Relaxed structures: YZn2Ge

Biaxial strain was applied to YZn2Ge in the (001) plane. Positive strain is tensile. The atoms and the rest of the lattice relaxed, so that the only stress is the imposed one.

YZn2Ge (P4/mmm), relaxed in r2SCAN (our DFT code):
{"group": "P4/mmm", "cell": {"a": 4.121, "c": 4.386}, "sites": [["Ge", "1c", 0.5, 0.5, 0], ["Y", "1a", 0, 0, 0], ["Zn", "2e", 0, 0.5, 0.5]]}

YZn2Ge (P4/mmm), relaxed in PBEsol (our DFT code):
{"group": "P4/mmm", "cell": {"a": 4.084, "c": 4.334}, "sites": [["Ge", "1c", 0.5, 0.5, 0], ["Y", "1a", 0, 0, 0], ["Zn", "2e", 0, 0.5, 0.5]]}

YZn2Ge (P4/mmm), relaxed in AM05 (Quantum ESPRESSO):
{"group": "P4/mmm", "cell": {"a": 4.084, "c": 4.33}, "sites": [["Ge", "1c", 0.5, 0.5, 0], ["Y", "1a", 0, 0, 0], ["Zn", "2e", 0, 0.5, 0.5]]}

YZn2Ge (P4/mmm), relaxed in SCAN+rVV10 (VASP):
{"group": "P4/mmm", "cell": {"a": 4.094, "c": 4.33}, "sites": [["Ge", "1c", 0.5, 0.5, 0], ["Y", "1a", 0, 0, 0], ["Zn", "2e", 0, 0.5, 0.5]]}

YZn2Ge (P4/mmm), relaxed in HSE06 (our DFT code):
{"group": "P4/mmm", "cell": {"a": 4.133, "c": 4.439}, "sites": [["Ge", "1c", 0.5, 0.5, 0], ["Y", "1a", 0, 0, 0], ["Zn", "2e", 0, 0.5, 0.5]]}

YZn2Ge (P4/mmm), relaxed in LDA (SIESTA):
{"group": "P4/mmm", "cell": {"a": 4.03, "c": 4.269}, "sites": [["Ge", "1c", 0.5, 0.5, 0], ["Y", "1a", 0, 0, 0], ["Zn", "2e", 0, 0.5, 0.5]]}

YZn2Ge (P4/mmm), +0.8% biaxial strain in the (001) plane, relaxed in r2SCAN (our DFT code):
{"group": "P4/mmm", "cell": {"a": 4.154, "c": 4.367}, "sites": [["Ge", "1c", 0.5, 0.5, 0], ["Y", "1a", 0, 0, 0], ["Zn", "2e", 0, 0.5, 0.5]]}

YZn2Ge (P4/mmm), +0.8% biaxial strain in the (001) plane, relaxed in PBEsol (our DFT code):
{"group": "P4/mmm", "cell": {"a": 4.117, "c": 4.314}, "sites": [["Ge", "1c", 0.5, 0.5, 0], ["Y", "1a", 0, 0, 0], ["Zn", "2e", 0, 0.5, 0.5]]}

YZn2Ge (P4/mmm), +0.8% biaxial strain in the (001) plane, relaxed in AM05 (Quantum ESPRESSO):
{"group": "P4/mmm", "cell": {"a": 4.116, "c": 4.31}, "sites": [["Ge", "1c", 0.5, 0.5, 0], ["Y", "1a", 0, 0, 0], ["Zn", "2e", 0, 0.5, 0.5]]}

YZn2Ge (P4/mmm), +0.8% biaxial strain in the (001) plane, relaxed in SCAN+rVV10 (VASP):
{"group": "P4/mmm", "cell": {"a": 4.126, "c": 4.32}, "sites": [["Ge", "1c", 0.5, 0.5, 0], ["Y", "1a", 0, 0, 0], ["Zn", "2e", 0, 0.5, 0.5]]}

YZn2Ge (P4/mmm), +0.8% biaxial strain in the (001) plane, relaxed in HSE06 (our DFT code):
{"group": "P4/mmm", "cell": {"a": 4.166, "c": 4.422}, "sites": [["Ge", "1c", 0.5, 0.5, 0], ["Y", "1a", 0, 0, 0], ["Zn", "2e", 0, 0.5, 0.5]]}

YZn2Ge (P4/mmm), +0.8% biaxial strain in the (001) plane, relaxed in LDA (SIESTA):
{"group": "P4/mmm", "cell": {"a": 4.063, "c": 4.247}, "sites": [["Ge", "1c", 0.5, 0.5, 0], ["Y", "1a", 0, 0, 0], ["Zn", "2e", 0, 0.5, 0.5]]}

YZn2Ge (P4/mmm), +1.6% biaxial strain in the (001) plane, relaxed in r2SCAN (our DFT code):
{"group": "P4/mmm", "cell": {"a": 4.187, "c": 4.348}, "sites": [["Ge", "1c", 0.5, 0.5, 0], ["Y", "1a", 0, 0, 0], ["Zn", "2e", 0, 0.5, 0.5]]}

YZn2Ge (P4/mmm), +1.6% biaxial strain in the (001) plane, relaxed in PBEsol (our DFT code):
{"group": "P4/mmm", "cell": {"a": 4.149, "c": 4.294}, "sites": [["Ge", "1c", 0.5, 0.5, 0], ["Y", "1a", 0, 0, 0], ["Zn", "2e", 0, 0.5, 0.5]]}

YZn2Ge (P4/mmm), +1.6% biaxial strain in the (001) plane, relaxed in AM05 (Quantum ESPRESSO):
{"group": "P4/mmm", "cell": {"a": 4.149, "c": 4.289}, "sites": [["Ge", "1c", 0.5, 0.5, 0], ["Y", "1a", 0, 0, 0], ["Zn", "2e", 0, 0.5, 0.5]]}

YZn2Ge (P4/mmm), +1.6% biaxial strain in the (001) plane, relaxed in SCAN+rVV10 (VASP):
{"group": "P4/mmm", "cell": {"a": 4.159, "c": 4.311}, "sites": [["Ge", "1c", 0.5, 0.5, 0], ["Y", "1a", 0, 0, 0], ["Zn", "2e", 0, 0.5, 0.5]]}

YZn2Ge (P4/mmm), +1.6% biaxial strain in the (001) plane, relaxed in HSE06 (our DFT code):
{"group": "P4/mmm", "cell": {"a": 4.199, "c": 4.405}, "sites": [["Ge", "1c", 0.5, 0.5, 0], ["Y", "1a", 0, 0, 0], ["Zn", "2e", 0, 0.5, 0.5]]}

YZn2Ge (P4/mmm), +1.6% biaxial strain in the (001) plane, relaxed in LDA (SIESTA):
{"group": "P4/mmm", "cell": {"a": 4.095, "c": 4.225}, "sites": [["Ge", "1c", 0.5, 0.5, 0], ["Y", "1a", 0, 0, 0], ["Zn", "2e", 0, 0.5, 0.5]]}

YZn2Ge (P4/mmm), +2.4% biaxial strain in the (001) plane, relaxed in r2SCAN (our DFT code):
{"group": "P4/mmm", "cell": {"a": 4.22, "c": 4.329}, "sites": [["Ge", "1c", 0.5, 0.5, 0], ["Y", "1a", 0, 0, 0], ["Zn", "2e", 0, 0.5, 0.5]]}

YZn2Ge (P4/mmm), +2.4% biaxial strain in the (001) plane, relaxed in PBEsol (our DFT code):
{"group": "P4/mmm", "cell": {"a": 4.182, "c": 4.274}, "sites": [["Ge", "1c", 0.5, 0.5, 0], ["Y", "1a", 0, 0, 0], ["Zn", "2e", 0, 0.5, 0.5]]}

YZn2Ge (P4/mmm), +2.4% biaxial strain in the (001) plane, relaxed in AM05 (Quantum ESPRESSO):
{"group": "P4/mmm", "cell": {"a": 4.182, "c": 4.268}, "sites": [["Ge", "1c", 0.5, 0.5, 0], ["Y", "1a", 0, 0, 0], ["Zn", "2e", 0, 0.5, 0.5]]}

YZn2Ge (P4/mmm), +2.4% biaxial strain in the (001) plane, relaxed in SCAN+rVV10 (VASP):
{"group": "P4/mmm", "cell": {"a": 4.192, "c": 4.264}, "sites": [["Ge", "1c", 0.5, 0.5, 0], ["Y", "1a", 0, 0, 0], ["Zn", "2e", 0, 0.5, 0.5]]}

YZn2Ge (P4/mmm), +2.4% biaxial strain in the (001) plane, relaxed in HSE06 (our DFT code):
{"group": "P4/mmm", "cell": {"a": 4.232, "c": 4.388}, "sites": [["Ge", "1c", 0.5, 0.5, 0], ["Y", "1a", 0, 0, 0], ["Zn", "2e", 0, 0.5, 0.5]]}

YZn2Ge (P4/mmm), +2.4% biaxial strain in the (001) plane, relaxed in LDA (SIESTA):
{"group": "P4/mmm", "cell": {"a": 4.127, "c": 4.204}, "sites": [["Ge", "1c", 0.5, 0.5, 0], ["Y", "1a", 0, 0, 0], ["Zn", "2e", 0, 0.5, 0.5]]}

YZn2Ge (P4/mmm), +2.4% biaxial strain in the (001) plane, other dimensions held, relaxed in r2SCAN (our DFT code):
{"group": "P4/mmm", "cell": {"a": 4.22, "c": 4.386}, "sites": [["Ge", "1c", 0.5, 0.5, 0], ["Y", "1a", 0, 0, 0], ["Zn", "2e", 0, 0.5, 0.5]]}

YZn2Ge (P4/mmm), +2.4% biaxial strain in the (001) plane, other dimensions held, relaxed in PBEsol (our DFT code):
{"group": "P4/mmm", "cell": {"a": 4.182, "c": 4.334}, "sites": [["Ge", "1c", 0.5, 0.5, 0], ["Y", "1a", 0, 0, 0], ["Zn", "2e", 0, 0.5, 0.5]]}

YZn2Ge (P4/mmm), +2.4% biaxial strain in the (001) plane, other dimensions held, relaxed in AM05 (Quantum ESPRESSO):
{"group": "P4/mmm", "cell": {"a": 4.182, "c": 4.33}, "sites": [["Ge", "1c", 0.5, 0.5, 0], ["Y", "1a", 0, 0, 0], ["Zn", "2e", 0, 0.5, 0.5]]}

YZn2Ge (P4/mmm), +2.4% biaxial strain in the (001) plane, other dimensions held, relaxed in SCAN+rVV10 (VASP):
{"group": "P4/mmm", "cell": {"a": 4.192, "c": 4.33}, "sites": [["Ge", "1c", 0.5, 0.5, 0], ["Y", "1a", 0, 0, 0], ["Zn", "2e", 0, 0.5, 0.5]]}

YZn2Ge (P4/mmm), +2.4% biaxial strain in the (001) plane, other dimensions held, relaxed in HSE06 (our DFT code):
{"group": "P4/mmm", "cell": {"a": 4.232, "c": 4.439}, "sites": [["Ge", "1c", 0.5, 0.5, 0], ["Y", "1a", 0, 0, 0], ["Zn", "2e", 0, 0.5, 0.5]]}

YZn2Ge (P4/mmm), +2.4% biaxial strain in the (001) plane, other dimensions held, relaxed in LDA (SIESTA):
{"group": "P4/mmm", "cell": {"a": 4.127, "c": 4.267}, "sites": [["Ge", "1c", 0.5, 0.5, 0], ["Y", "1a", 0, 0, 0], ["Zn", "2e", 0, 0.5, 0.5]]}
